Relaxed structures: CoAsS

In CoAsS, every As atom was replaced by P, Sb or Bi. Each began in the structure of CoAsS, and the atoms and the lattice relaxed within its symmetry.

CoAsS (Pmn21), relaxed in TM (VASP):
{"group": "Pmn2_1", "cell": {"a": 3.44, "b": 4.561, "c": 5.518}, "sites": [["As", "2a", 0, 0.0404, 0.3718], ["Co", "2a", 0, 0.2629, 0.9975], ["S", "2a", 0, 0.45, 0.6246]]}

CoAsS (Pmn21), relaxed in HSE12s (our DFT code):
{"group": "Pmn2_1", "cell": {"a": 3.472, "b": 4.58, "c": 5.559}, "sites": [["As", "2a", 0, 0.044, 0.3761], ["Co", "2a", 0, 0.2622, 0.9978], ["S", "2a", 0, 0.4434, 0.62]]}

CoPS (Pmn21), relaxed in TM (VASP):
{"group": "Pmn2_1", "cell": {"a": 3.35, "b": 4.412, "c": 5.363}, "sites": [["Co", "2a", 0, 0.2465, 0.999], ["P", "2a", 0, 0.0475, 0.3765], ["S", "2a", 0, 0.4431, 0.6184]]}

CoPS (Pmn21), relaxed in HSE12s (our DFT code):
{"group": "Pmn2_1", "cell": {"a": 3.378, "b": 4.436, "c": 5.401}, "sites": [["Co", "2a", 0, 0.2482, 0.999], ["P", "2a", 0, 0.0504, 0.38], ["S", "2a", 0, 0.4378, 0.6149]]}

CoSbS (Pmn21), relaxed in TM (VASP):
{"group": "Pmn2_1", "cell": {"a": 3.581, "b": 4.808, "c": 5.773}, "sites": [["Co", "2a", 0, 0.2833, 0.9951], ["S", "2a", 0, 0.4582, 0.6316], ["Sb", "2a", 0, 0.0354, 0.3671]]}

CoSbS (Pmn21), relaxed in HSE06 (our DFT code):
{"group": "Pmn2_1", "cell": {"a": 3.618, "b": 4.813, "c": 5.805}, "sites": [["Co", "2a", 0, 0.2811, 0.9955], ["S", "2a", 0, 0.4545, 0.6283], ["Sb", "2a", 0, 0.037, 0.3701]]}

CoSbS (Pmn21), relaxed in HSE12s (our DFT code):
{"group": "Pmn2_1", "cell": {"a": 3.626, "b": 4.836, "c": 5.829}, "sites": [["Co", "2a", 0, 0.2816, 0.9956], ["S", "2a", 0, 0.4517, 0.6268], ["Sb", "2a", 0, 0.0386, 0.3715]]}

CoBiS (Pmn21), relaxed in PBEsol (our DFT code):
{"group": "Pmn2_1", "cell": {"a": 3.61, "b": 4.97, "c": 5.891}, "sites": [["Bi", "2a", 0, 0.0317, 0.3619], ["Co", "2a", 0, 0.3079, 0.9926], ["S", "2a", 0, 0.4645, 0.6394]]}

CoBiS (Pmn21), relaxed in TM (VASP):
{"group": "Pmn2_1", "cell": {"a": 3.634, "b": 4.972, "c": 5.926}, "sites": [["Bi", "2a", 0, 0.0298, 0.3612], ["Co", "2a", 0, 0.3036, 0.9944], ["S", "2a", 0, 0.4608, 0.6383]]}

CoBiS (Pmn21), relaxed in HSE06 (our DFT code):
{"group": "Pmn2_1", "cell": {"a": 3.705, "b": 4.92, "c": 5.95}, "sites": [["Bi", "2a", 0, 0.028, 0.3642], ["Co", "2a", 0, 0.2954, 0.9962], ["S", "2a", 0, 0.4556, 0.6334]]}

CoBiS (Pmn21), relaxed in HSE12s (our DFT code):
{"group": "Pmn2_1", "cell": {"a": 3.71, "b": 4.947, "c": 5.974}, "sites": [["Bi", "2a", 0, 0.0295, 0.3656], ["Co", "2a", 0, 0.2955, 0.9966], ["S", "2a", 0, 0.4527, 0.6317]]}

CoBiS (Pmn21), relaxed in LDA (CP2K):
{"group": "Pmn2_1", "cell": {"a": 3.571, "b": 4.988, "c": 5.86}, "sites": [["Bi", "2a", 0, 0.0338, 0.3629], ["Co", "2a", 0, 0.3097, 0.9919], ["S", "2a", 0, 0.4662, 0.6391]]}

CoSbS (Pmn21), held on the lattice of CoAsS, relaxed in r2SCAN (our DFT code):
{"group": "Pmn2_1", "cell": {"a": 3.467, "b": 4.585, "c": 5.546}, "sites": [["Co", "2a", 0, 0.2878, 0.9948], ["S", "2a", 0, 0.4602, 0.6325], ["Sb", "2a", 0, 0.0355, 0.3666]]}

CoSbS (Pmn21), held on the lattice of CoAsS, relaxed in PBEsol (our DFT code):
{"group": "Pmn2_1", "cell": {"a": 3.44, "b": 4.529, "c": 5.492}, "sites": [["Co", "2a", 0, 0.2927, 0.9946], ["S", "2a", 0, 0.4632, 0.6342], ["Sb", "2a", 0, 0.0341, 0.3651]]}

CoSbS (Pmn21), held on the lattice of CoAsS, relaxed in TM (VASP):
{"group": "Pmn2_1", "cell": {"a": 3.44, "b": 4.562, "c": 5.517}, "sites": [["Co", "2a", 0, 0.2904, 0.995], ["S", "2a", 0, 0.4611, 0.6335], ["Sb", "2a", 0, 0.0346, 0.3653]]}

CoSbS (Pmn21), held on the lattice of CoAsS, relaxed in HSE06 (our DFT code):
{"group": "Pmn2_1", "cell": {"a": 3.463, "b": 4.563, "c": 5.535}, "sites": [["Co", "2a", 0, 0.288, 0.9953], ["S", "2a", 0, 0.4587, 0.6313], ["Sb", "2a", 0, 0.0356, 0.3673]]}

CoSbS (Pmn21), held on the lattice of CoAsS, relaxed in HSE12s (our DFT code):
{"group": "Pmn2_1", "cell": {"a": 3.472, "b": 4.58, "c": 5.559}, "sites": [["Co", "2a", 0, 0.2878, 0.9954], ["S", "2a", 0, 0.4565, 0.6303], ["Sb", "2a", 0, 0.0364, 0.3682]]}
